Relaxed structures: NbPd4

In NbPd4, every Pd atom was replaced by Ni, Ag or Pt. Each began in the structure of NbPd4, and the atoms and the lattice relaxed within its symmetry.

NbPd4 (I4/m), relaxed in vdW-DF2 (VASP):
{"group": "I4/m", "cell": {"a": 6.536, "c": 3.982}, "sites": [["Nb", "2a", 0, 0, 0], ["Pd", "8h", 0.1005, 0.7052, 0.5]]}

NbPt4 (I4/m), relaxed in vdW-DF2 (VASP):
{"group": "I4/m", "cell": {"a": 6.547, "c": 4.069}, "sites": [["Nb", "2a", 0, 0, 0], ["Pt", "8h", 0.1027, 0.7053, 0.5]]}

NbAg4 (I4/m), held on the lattice of NbPd4, relaxed in r2SCAN (our DFT code):
{"group": "I4/m", "cell": {"a": 6.296, "c": 3.847}, "sites": [["Ag", "8h", 0.1027, 0.6992, 0.5], ["Nb", "2a", 0, 0, 0]]}

NbAg4 (I4/m), held on the lattice of NbPd4, relaxed in PBEsol (our DFT code):
{"group": "I4/m", "cell": {"a": 6.235, "c": 3.838}, "sites": [["Ag", "8h", 0.1027, 0.6995, 0.5], ["Nb", "2a", 0, 0, 0]]}

NbAg4 (I4/m), held on the lattice of NbPd4, relaxed in HSE06 (our DFT code):
{"group": "I4/m", "cell": {"a": 6.299, "c": 3.818}, "sites": [["Ag", "8h", 0.1028, 0.699, 0.5], ["Nb", "2a", 0, 0, 0]]}
